Relaxed structures: CoSbS

In CoSbS, one S atom in 8 was replaced by N, P or Cl. All runs used one cell of 24 atoms, in which the atoms and the lattice relaxed.

N substituting for S in CoSbS (P213), 1 in 8, relaxed in r2SCAN (VASP):
{"group": "R3", "cell": {"a": 8.17, "c": 19.998}, "sites": [["Co", "3a", 0, 0, 0.4904], ["Co", "3a", 0, 0, 0.9903], ["Co", "9b", 0.1538, 0.3455, 0.3363], ["Co", "9b", 0.1583, 0.357, 0.8383], ["N", "3a", 0, 0, 0.1939], ["S", "3a", 0, 0, 0.6901], ["S", "9b", 0.0855, 0.4132, 0.604], ["S", "9b", 0.0867, 0.417, 0.1031], ["Sb", "3a", 0, 0, 0.2999], ["Sb", "3a", 0, 0, 0.8156], ["Sb", "9b", 0.0864, 0.6749, 0.2283], ["Sb", "9b", 0.087, 0.669, 0.7301]]}

N substituting for S in CoSbS (P213), 1 in 8, relaxed in PBEsol (VASP):
{"group": "R3", "cell": {"a": 8.068, "c": 19.789}, "sites": [["Co", "3a", 0, 0, 0.488], ["Co", "3a", 0, 0, 0.9888], ["Co", "9b", 0.1516, 0.3481, 0.8371], ["Co", "9b", 0.1564, 0.3615, 0.3389], ["N", "3a", 0, 0, 0.6928], ["S", "3a", 0, 0, 0.1894], ["S", "9b", 0.0842, 0.4142, 0.1041], ["S", "9b", 0.0854, 0.418, 0.6035], ["Sb", "3a", 0, 0, 0.3173], ["Sb", "3a", 0, 0, 0.8014], ["Sb", "9b", 0.0885, 0.6793, 0.7277], ["Sb", "9b", 0.089, 0.6729, 0.2295]]}

P substituting for S in CoSbS (P213), 1 in 8, relaxed in r2SCAN (VASP):
{"group": "R3", "cell": {"a": 8.226, "c": 20.208}, "sites": [["Co", "3a", 0, 0, 0.4907], ["Co", "3a", 0, 0, 0.9912], ["Co", "9b", 0.1538, 0.3475, 0.3362], ["Co", "9b", 0.1548, 0.3468, 0.8373], ["P", "3a", 0, 0, 0.6871], ["S", "3a", 0, 0, 0.1893], ["S", "9b", 0.0852, 0.415, 0.6037], ["S", "9b", 0.0853, 0.4138, 0.1033], ["Sb", "3a", 0, 0, 0.3137], ["Sb", "3a", 0, 0, 0.8117], ["Sb", "9b", 0.0848, 0.6731, 0.729], ["Sb", "9b", 0.0859, 0.6696, 0.2292]]}

P substituting for S in CoSbS (P213), 1 in 8, relaxed in PBEsol (VASP):
{"group": "R3", "cell": {"a": 8.131, "c": 19.964}, "sites": [["Co", "3a", 0, 0, 0.4889], ["Co", "3a", 0, 0, 0.9894], ["Co", "9b", 0.1499, 0.3484, 0.3369], ["Co", "9b", 0.1517, 0.3491, 0.8379], ["P", "3a", 0, 0, 0.6862], ["S", "3a", 0, 0, 0.1883], ["S", "9b", 0.0843, 0.415, 0.1037], ["S", "9b", 0.0846, 0.4167, 0.604], ["Sb", "3a", 0, 0, 0.3151], ["Sb", "3a", 0, 0, 0.8128], ["Sb", "9b", 0.0868, 0.6773, 0.7285], ["Sb", "9b", 0.0877, 0.6736, 0.2287]]}

Cl substituting for S in CoSbS (P213), 1 in 8, relaxed in r2SCAN (VASP):
{"group": "R3", "cell": {"a": 8.302, "c": 20.143}, "sites": [["Cl", "3a", 0, 0, 0.689], ["Co", "3a", 0, 0, 0.4919], ["Co", "3a", 0, 0, 0.9911], ["Co", "9b", 0.1488, 0.3348, 0.3358], ["Co", "9b", 0.1545, 0.3431, 0.8357], ["S", "3a", 0, 0, 0.1875], ["S", "9b", 0.0861, 0.4136, 0.6037], ["S", "9b", 0.0871, 0.4157, 0.1034], ["Sb", "3a", 0, 0, 0.3127], ["Sb", "3a", 0, 0, 0.8211], ["Sb", "9b", 0.084, 0.6674, 0.7284], ["Sb", "9b", 0.0846, 0.671, 0.2285]]}

Cl substituting for S in CoSbS (P213), 1 in 8, relaxed in PBEsol (VASP):
{"group": "R3", "cell": {"a": 8.198, "c": 19.866}, "sites": [["Cl", "3a", 0, 0, 0.1882], ["Co", "3a", 0, 0, 0.4882], ["Co", "3a", 0, 0, 0.9901], ["Co", "9b", 0.1473, 0.3384, 0.8366], ["Co", "9b", 0.1522, 0.3463, 0.3362], ["S", "3a", 0, 0, 0.6866], ["S", "9b", 0.0841, 0.4138, 0.104], ["S", "9b", 0.0857, 0.4167, 0.6038], ["Sb", "3a", 0, 0, 0.3235], ["Sb", "3a", 0, 0, 0.8144], ["Sb", "9b", 0.0863, 0.6711, 0.2277], ["Sb", "9b", 0.0865, 0.6749, 0.728]]}
